Sn2NP (R-3m)

This crystal was modelled from Ti2NP (R-3m; itself made from TiN by substitution) by replacing Ti by Sn.

How was it computed?
The geometry is from PBE (GPAW, 850 eV cutoff) under symmetry constraints. Values from the machine-learned potential PET-OMat-S follow a separate relaxation.

Computing times, on virtual CPUs of a shared server
Method | k-points | One run
PBE (GPAW) | 13×13×13 | 6.4 min on 8 CPUs
PET-OMat-S | n/a | under 1 s on 1 CPU
One run is the wall time to compute the 4-atom cell from scratch, at fixed geometry with those k-points, plus any analysis of its bands, orbitals and charges, which differs between methods.

A machine-learned potential finds that this structure, once disturbed, distorts and gains at least 115 meV per atom. The density of states is a broadened average over interpolated bands, and can be 20% or more from the value at the Fermi level itself. The formation energy's elemental references include orthorhombic P. The Fermi velocity is from interpolated bands, which at times puts it 10 to 20% too low.

Where are the atoms?
{"space_group": "R-3m (No. 166, hexagonal axes)", "abc_angstrom": [3.708, 3.708, 18.047], "angles": [90, 90, 120], "sites": [["N", "3a", 0, 0, 0], ["P", "3b", 0, 0, 0.5], ["Sn", "6c", 0, 0, 0.2598]]}

What does the calculation predict?
Formation energy (eV/atom): PBE gives 0.399, PET-OMat-S gives 0.350
Volume per atom (Å³): PBE gives 17.91, PET-OMat-S gives 17.93
Bulk modulus (GPa): PET-OMat-S gives 92
Density of states at E_F (states/eV per atom): PBE gives 0.37
Mean Fermi velocity (10⁵ m/s): PBE gives 8.5

It has no band gap in PBE, and the states at the Fermi level are mainly Sn s, N p and Sn p.

What is known of its stability?
At 0 K, PET-OMat-S finds it unstable, with imaginary vibration at the zone centre (down to 99i cm⁻¹). In PBE it is unstable against its elements.